Relaxed structures: CsK2ScV2O8

A uniaxial stress strained CsK2ScV2O8 along [11-20]. Positive strain is tensile. Indices refer to the conventional cell of the ordered crystal (P-3m1). The atoms and the rest of the lattice relaxed, so that the only stress is the imposed one.

CsK2ScV2O8 (P-3m1), -1% uniaxial strain along [11-20], relaxed in PBE (VASP):
{"group": "C2/m", "cell": {"a": 10.191, "b": 5.808, "c": 7.873, "beta": 90.16}, "sites": [["Cs", "2a", 0, 0, 0], ["K", "4i", 0.1657, 0.5, 0.7064], ["O", "4i", 0.1659, 0.5, 0.0561], ["O", "4i", 0.1708, 0, 0.6576], ["O", "8j", 0.0862, 0.2559, 0.3438], ["Sc", "2c", 0, 0, 0.5], ["V", "4i", 0.1673, 0.5, 0.2685]]}

CsK2ScV2O8 (P-3m1), -2% uniaxial strain along [11-20], relaxed in PBE (VASP):
{"group": "C2/m", "cell": {"a": 10.222, "b": 5.75, "c": 7.896, "beta": 90.33}, "sites": [["Cs", "2a", 0, 0, 0], ["K", "4i", 0.1646, 0.5, 0.7071], ["O", "4i", 0.1653, 0.5, 0.0564], ["O", "4i", 0.1704, 0, 0.6587], ["O", "8j", 0.0866, 0.2549, 0.3438], ["Sc", "2c", 0, 0, 0.5], ["V", "4i", 0.1678, 0.5, 0.2682]]}

CsK2ScV2O8 (P-3m1), -3% uniaxial strain along [11-20], relaxed in PBE (VASP):
{"group": "C2/m", "cell": {"a": 10.253, "b": 5.691, "c": 7.921, "beta": 90.5}, "sites": [["Cs", "2a", 0, 0, 0], ["K", "4i", 0.1636, 0.5, 0.7082], ["O", "4i", 0.1647, 0.5, 0.0567], ["O", "4i", 0.17, 0, 0.6595], ["O", "8j", 0.087, 0.254, 0.3438], ["Sc", "2c", 0, 0, 0.5], ["V", "4i", 0.1684, 0.5, 0.2679]]}

CsK2ScV2O8 (P-3m1), -3% uniaxial strain along [11-20], other dimensions held, relaxed in PBE (VASP):
{"group": "C2/m", "cell": {"a": 10.162, "b": 5.691, "c": 7.853, "beta": 90.0}, "sites": [["Cs", "2a", 0, 0, 0], ["K", "4i", 0.164, 0.5, 0.2953], ["O", "4i", 0.1667, 0.5, 0.9479], ["O", "4i", 0.1696, 0, 0.3399], ["O", "8j", 0.0867, 0.2539, 0.6582], ["Sc", "2c", 0, 0, 0.5], ["V", "4i", 0.1687, 0.5, 0.7351]]}
